Relaxed structures: ZnTe

The amount of Ga in ZnTe was varied, by putting it in place of one Zn atom in cells of 54, 32 and 16 atoms. In each cell the atoms and the lattice relaxed.

ZnTe (F-43m), relaxed in vdW-DF3-opt1 (Quantum ESPRESSO):
{"group": "F-43m", "cell": {"a": 6.06}, "sites": [["Te", "4d", 0.25, 0.25, 0.75], ["Zn", "4a", 0, 0, 0]]}

ZnTe (F-43m), relaxed in LDA+U (Quantum ESPRESSO):
{"group": "F-43m", "cell": {"a": 6.001}, "sites": [["Te", "4a", 0, 0, 0], ["Zn", "4c", 0.25, 0.25, 0.25]]}

ZnTe (F-43m), relaxed in r2SCAN+D4 (our DFT code):
{"group": "F-43m", "cell": {"a": 6.088}, "sites": [["Te", "4a", 0, 0, 0], ["Zn", "4c", 0.25, 0.25, 0.25]]}

Ga substituting for Zn in ZnTe (F-43m), 3.7% Ga, spin-polarized, relaxed in r2SCAN (our DFT code):
{"group": "F-43m", "cell": {"a": 18.392}, "sites": [["Ga", "4a", 0, 0, 0], ["Te", "4d", 0.25, 0.25, 0.75], ["Te", "16e", 0.0833, 0.0833, 0.4167], ["Te", "16e", 0.0863, 0.0863, 0.0863], ["Te", "24g", 0.0836, 0.25, 0.25], ["Te", "48h", 0.0833, 0.0833, 0.7499], ["Zn", "16e", 0.1666, 0.1666, 0.3334], ["Zn", "16e", 0.1667, 0.1667, 0.6667], ["Zn", "24f", 0, 0, 0.3334], ["Zn", "48h", 0.0003, 0.1676, 0.8324]]}

Ga substituting for Zn in ZnTe (F-43m), 3.7% Ga, spin-polarized, relaxed in PBEsol (our DFT code):
{"group": "F-43m", "cell": {"a": 18.255}, "sites": [["Ga", "4d", 0.25, 0.25, 0.75], ["Te", "4a", 0, 0, 0], ["Te", "16e", 0.1643, 0.1643, 0.6643], ["Te", "16e", 0.1667, 0.1667, 0.3333], ["Te", "24f", 0, 0, 0.3336], ["Te", "48h", 0.0002, 0.1667, 0.1667], ["Zn", "16e", 0.0832, 0.0832, 0.0832], ["Zn", "16e", 0.0835, 0.0835, 0.4165], ["Zn", "24g", 0.0836, 0.25, 0.25], ["Zn", "48h", 0.0824, 0.0824, 0.7509]]}

Ga substituting for Zn in ZnTe (F-43m), 6.25% Ga, relaxed in r2SCAN (our DFT code):
{"group": "I-43m", "cell": {"a": 12.281}, "sites": [["Ga", "2a", 0, 0, 0], ["Te", "8c", 0.1305, 0.1305, 0.1305], ["Te", "24g", 0.1242, 0.1242, 0.6253], ["Zn", "6b", 0, 0, 0.5], ["Zn", "24g", 0.0003, 0.2518, 0.7482]]}

Ga substituting for Zn in ZnTe (F-43m), 6.25% Ga, relaxed in PBEsol (our DFT code):
{"group": "I-43m", "cell": {"a": 12.186}, "sites": [["Ga", "2a", 0, 0, 0], ["Te", "8c", 0.1303, 0.1303, 0.1303], ["Te", "24g", 0.1243, 0.1243, 0.6252], ["Zn", "6b", 0, 0, 0.5], ["Zn", "24g", 0.0007, 0.2518, 0.7482]]}

Ga substituting for Zn in ZnTe (F-43m), 6.25% Ga, relaxed in HSE06 (our DFT code):
{"group": "I-43m", "cell": {"a": 12.345}, "sites": [["Ga", "2a", 0, 0, 0], ["Te", "8c", 0.1305, 0.1305, 0.1305], ["Te", "24g", 0.1242, 0.1242, 0.6254], ["Zn", "6b", 0, 0, 0.5], ["Zn", "24g", 0.0002, 0.2519, 0.7481]]}

Ga substituting for Zn in ZnTe (F-43m), 12.5% Ga, relaxed in r2SCAN (our DFT code):
{"group": "F-43m", "cell": {"a": 12.331}, "sites": [["Ga", "4b", 0, 0, 0.5], ["Te", "16e", 0.125, 0.125, 0.875], ["Te", "16e", 0.129, 0.129, 0.371], ["Zn", "4a", 0, 0, 0], ["Zn", "24g", 0.0008, 0.25, 0.75]]}

Ga substituting for Zn in ZnTe (F-43m), 12.5% Ga, relaxed in PBEsol (our DFT code):
{"group": "F-43m", "cell": {"a": 12.233}, "sites": [["Ga", "4b", 0, 0, 0.5], ["Te", "16e", 0.1249, 0.1249, 0.1249], ["Te", "16e", 0.1289, 0.1289, 0.6289], ["Zn", "4a", 0, 0, 0], ["Zn", "24g", 0.0012, 0.25, 0.25]]}

Ga substituting for Zn in ZnTe (F-43m), 12.5% Ga, relaxed in vdW-DF3-opt1 (Quantum ESPRESSO):
{"group": "F-43m", "cell": {"a": 12.229}, "sites": [["Ga", "4b", 0, 0, 0.5], ["Te", "16e", 0.1249, 0.1249, 0.8751], ["Te", "16e", 0.1292, 0.1292, 0.3708], ["Zn", "4a", 0, 0, 0], ["Zn", "24g", 0.0011, 0.25, 0.75]]}

Ga substituting for Zn in ZnTe (F-43m), 12.5% Ga, relaxed in LDA+U (Quantum ESPRESSO):
{"group": "F-43m", "cell": {"a": 12.094}, "sites": [["Ga", "4b", 0, 0, 0.5], ["Te", "16e", 0.1248, 0.1248, 0.1248], ["Te", "16e", 0.1287, 0.1287, 0.6287], ["Zn", "4a", 0, 0, 0], ["Zn", "24g", 0.0014, 0.25, 0.25]]}

Ga substituting for Zn in ZnTe (F-43m), 12.5% Ga, relaxed in r2SCAN+D4 (our DFT code):
{"group": "F-43m", "cell": {"a": 12.274}, "sites": [["Ga", "4c", 0.25, 0.25, 0.25], ["Te", "16e", 0.121, 0.121, 0.121], ["Te", "16e", 0.125, 0.125, 0.625], ["Zn", "4d", 0.25, 0.25, 0.75], ["Zn", "24f", 0, 0, 0.2509]]}

Ga substituting for Zn in ZnTe (F-43m), 12.5% Ga, relaxed in HSE06 (VASP):
{"group": "F-43m", "cell": {"a": 12.386}, "sites": [["Ga", "4b", 0, 0, 0.5], ["Te", "16e", 0.125, 0.125, 0.125], ["Te", "16e", 0.129, 0.129, 0.629], ["Zn", "4a", 0, 0, 0], ["Zn", "24g", 0.0007, 0.25, 0.25]]}
